Relaxed structures: CoNi5Si6

One point defect at a time was put into CoNi5Si6: Si vacancy (site 4 of 6); Ni-on-Co antisite; Si-on-Ni antisite (site 2 of 5). The perfect cell has 48 atoms. Its lattice was held, and the atoms relaxed.

CoNi5Si6 (Pmm2), relaxed in r2SCAN:
{"group": "Pmm2", "cell": {"a": 2.967, "b": 3.25, "c": 14.003}, "sites": [["Co", "1c", 0.5, 0, 0.4457], ["Ni", "1b", 0, 0.5, 0.2175], ["Ni", "1b", 0, 0.5, 0.5549], ["Ni", "1b", 0, 0.5, 0.8856], ["Ni", "1c", 0.5, 0, 0.1139], ["Ni", "1c", 0.5, 0, 0.7814], ["Si", "1b", 0, 0.5, 0.0526], ["Si", "1b", 0, 0.5, 0.3872], ["Si", "1b", 0, 0.5, 0.7183], ["Si", "1c", 0.5, 0, 0.2832], ["Si", "1c", 0.5, 0, 0.612], ["Si", "1c", 0.5, 0, 0.9476]]}

A neutral Si vacancy (site 4 of 6) in CoNi5Si6 (Pmm2), 48-atom cell, spin-polarized, relaxed in r2SCAN:
{"group": "Fmm2", "cell": {"a": 6.5, "b": 11.87, "c": 28.006}, "sites": [["Co", "4a", 0, 0, 0.1479], ["Co", "4a", 0, 0, 0.6524], ["Co", "8c", 0, 0.2411, 0.1529], ["Ni", "4a", 0, 0, 0.3176], ["Ni", "4a", 0, 0, 0.4833], ["Ni", "4a", 0, 0, 0.8178], ["Ni", "4a", 0, 0, 0.9807], ["Ni", "8c", 0, 0.2475, 0.485], ["Ni", "8c", 0, 0.25, 0.8178], ["Ni", "16e", 0.2271, 0.1314, 0.5984], ["Ni", "16e", 0.2488, 0.1261, 0.4317], ["Ni", "16e", 0.2492, 0.1247, 0.766], ["Si", "4a", 0, 0, 0.2336], ["Si", "4a", 0, 0, 0.4011], ["Si", "4a", 0, 0, 0.5678], ["Si", "4a", 0, 0, 0.7339], ["Si", "4a", 0, 0, 0.9006], ["Si", "8c", 0, 0.2344, 0.0687], ["Si", "8c", 0, 0.2481, 0.2341], ["Si", "8c", 0, 0.25, 0.9017], ["Si", "16e", 0.239, 0.1176, 0.0168], ["Si", "16e", 0.2445, 0.1282, 0.6817], ["Si", "16e", 0.2494, 0.1252, 0.3488]]}

A neutral Si vacancy (site 4 of 6) in CoNi5Si6 (Pmm2), 48-atom cell, spin-polarized, relaxed in PBEsol:
{"group": "Fmm2", "cell": {"a": 6.503, "b": 11.834, "c": 28.032}, "sites": [["Co", "4a", 0, 0, 0.1522], ["Co", "4a", 0, 0, 0.6524], ["Co", "8c", 0, 0.2401, 0.1527], ["Ni", "4a", 0, 0, 0.3176], ["Ni", "4a", 0, 0, 0.4835], ["Ni", "4a", 0, 0, 0.8177], ["Ni", "4a", 0, 0, 0.9806], ["Ni", "8c", 0, 0.2465, 0.4849], ["Ni", "8c", 0, 0.2497, 0.3178], ["Ni", "16e", 0.2315, 0.1299, 0.5982], ["Ni", "16e", 0.2493, 0.1247, 0.7661], ["Ni", "16e", 0.2494, 0.1262, 0.4318], ["Si", "4a", 0, 0, 0.2333], ["Si", "4a", 0, 0, 0.4013], ["Si", "4a", 0, 0, 0.5685], ["Si", "4a", 0, 0, 0.7337], ["Si", "4a", 0, 0, 0.9006], ["Si", "8c", 0, 0.2373, 0.0689], ["Si", "8c", 0, 0.2489, 0.2338], ["Si", "8c", 0, 0.2498, 0.4018], ["Si", "16e", 0.2385, 0.1181, 0.0168], ["Si", "16e", 0.2454, 0.1247, 0.6811], ["Si", "16e", 0.2497, 0.1252, 0.3485]]}

A neutral Ni-on-Co antisite in CoNi5Si6 (Pmm2), 48-atom cell, relaxed in r2SCAN:
{"group": "Fmm2", "cell": {"a": 6.5, "b": 11.87, "c": 28.006}, "sites": [["Co", "4a", 0, 0, 0.6523], ["Co", "8c", 0, 0.2494, 0.1519], ["Ni", "4a", 0, 0, 0.1515], ["Ni", "4a", 0, 0, 0.3182], ["Ni", "4a", 0, 0, 0.4845], ["Ni", "4a", 0, 0, 0.8178], ["Ni", "4a", 0, 0, 0.984], ["Ni", "8c", 0, 0.2499, 0.4845], ["Ni", "8c", 0, 0.25, 0.8179], ["Ni", "16e", 0.2481, 0.1236, 0.0979], ["Ni", "16e", 0.2499, 0.1251, 0.4322], ["Ni", "16e", 0.2499, 0.1253, 0.266], ["Si", "4a", 0, 0, 0.0676], ["Si", "4a", 0, 0, 0.2342], ["Si", "4a", 0, 0, 0.4013], ["Si", "4a", 0, 0, 0.5691], ["Si", "4a", 0, 0, 0.7334], ["Si", "4a", 0, 0, 0.901], ["Si", "8c", 0, 0.2487, 0.2334], ["Si", "8c", 0, 0.2495, 0.5691], ["Si", "8c", 0, 0.25, 0.9012], ["Si", "16e", 0.2463, 0.1267, 0.6815], ["Si", "16e", 0.2499, 0.125, 0.8487], ["Si", "16e", 0.2499, 0.1252, 0.0158]]}

A neutral Ni-on-Co antisite in CoNi5Si6 (Pmm2), 48-atom cell, relaxed in PBEsol:
{"group": "Fmm2", "cell": {"a": 6.503, "b": 11.834, "c": 28.032}, "sites": [["Co", "4a", 0, 0, 0.6523], ["Co", "8c", 0, 0.2497, 0.1519], ["Ni", "4a", 0, 0, 0.1515], ["Ni", "4a", 0, 0, 0.3181], ["Ni", "4a", 0, 0, 0.4845], ["Ni", "4a", 0, 0, 0.8178], ["Ni", "4a", 0, 0, 0.984], ["Ni", "8c", 0, 0.2499, 0.4845], ["Ni", "8c", 0, 0.2499, 0.8179], ["Ni", "16e", 0.2479, 0.1236, 0.0979], ["Ni", "16e", 0.2499, 0.1251, 0.4322], ["Ni", "16e", 0.2499, 0.1253, 0.266], ["Si", "4a", 0, 0, 0.0678], ["Si", "4a", 0, 0, 0.2344], ["Si", "4a", 0, 0, 0.4014], ["Si", "4a", 0, 0, 0.5693], ["Si", "4a", 0, 0, 0.7337], ["Si", "4a", 0, 0, 0.9012], ["Si", "8c", 0, 0.2489, 0.2337], ["Si", "8c", 0, 0.2494, 0.5693], ["Si", "8c", 0, 0.25, 0.9014], ["Si", "16e", 0.2467, 0.1266, 0.6813], ["Si", "16e", 0.2499, 0.1252, 0.0156], ["Si", "16e", 0.2499, 0.125, 0.8486]]}

A neutral Si-on-Ni antisite (site 2 of 5) in CoNi5Si6 (Pmm2), 48-atom cell, relaxed in r2SCAN:
{"group": "Fmm2", "cell": {"a": 6.5, "b": 11.87, "c": 28.006}, "sites": [["Co", "4a", 0, 0, 0.1503], ["Co", "4a", 0, 0, 0.6525], ["Co", "8c", 0, 0.2492, 0.6524], ["Ni", "4a", 0, 0, 0.4847], ["Ni", "4a", 0, 0, 0.8189], ["Ni", "4a", 0, 0, 0.9843], ["Ni", "8c", 0, 0.2473, 0.3168], ["Ni", "8c", 0, 0.2494, 0.4845], ["Ni", "16e", 0.241, 0.1169, 0.2672], ["Ni", "16e", 0.2487, 0.1233, 0.4325], ["Ni", "16e", 0.2499, 0.1252, 0.5976], ["Si", "4a", 0, 0, 0.0681], ["Si", "4a", 0, 0, 0.2281], ["Si", "4a", 0, 0, 0.3143], ["Si", "4a", 0, 0, 0.4007], ["Si", "4a", 0, 0, 0.569], ["Si", "4a", 0, 0, 0.7335], ["Si", "4a", 0, 0, 0.9013], ["Si", "8c", 0, 0.2486, 0.4018], ["Si", "8c", 0, 0.2488, 0.7337], ["Si", "8c", 0, 0.2498, 0.569], ["Si", "16e", 0.2371, 0.1315, 0.8504], ["Si", "16e", 0.25, 0.1262, 0.6809], ["Si", "16e", 0.25, 0.1253, 0.0159]]}

A neutral Si-on-Ni antisite (site 2 of 5) in CoNi5Si6 (Pmm2), 48-atom cell, relaxed in PBEsol:
{"group": "Fmm2", "cell": {"a": 6.503, "b": 11.834, "c": 28.032}, "sites": [["Co", "4a", 0, 0, 0.1503], ["Co", "4a", 0, 0, 0.6525], ["Co", "8c", 0, 0.2494, 0.6523], ["Ni", "4a", 0, 0, 0.4848], ["Ni", "4a", 0, 0, 0.8189], ["Ni", "4a", 0, 0, 0.9844], ["Ni", "8c", 0, 0.247, 0.317], ["Ni", "8c", 0, 0.2494, 0.4846], ["Ni", "16e", 0.2422, 0.1175, 0.267], ["Ni", "16e", 0.2487, 0.1235, 0.4326], ["Ni", "16e", 0.2499, 0.1252, 0.5976], ["Si", "4a", 0, 0, 0.0683], ["Si", "4a", 0, 0, 0.2282], ["Si", "4a", 0, 0, 0.3142], ["Si", "4a", 0, 0, 0.4009], ["Si", "4a", 0, 0, 0.5691], ["Si", "4a", 0, 0, 0.7337], ["Si", "4a", 0, 0, 0.9016], ["Si", "8c", 0, 0.2488, 0.402], ["Si", "8c", 0, 0.249, 0.734], ["Si", "8c", 0, 0.2499, 0.5692], ["Si", "16e", 0.2376, 0.131, 0.8502], ["Si", "16e", 0.2498, 0.1263, 0.6806], ["Si", "16e", 0.25, 0.1253, 0.5157]]}
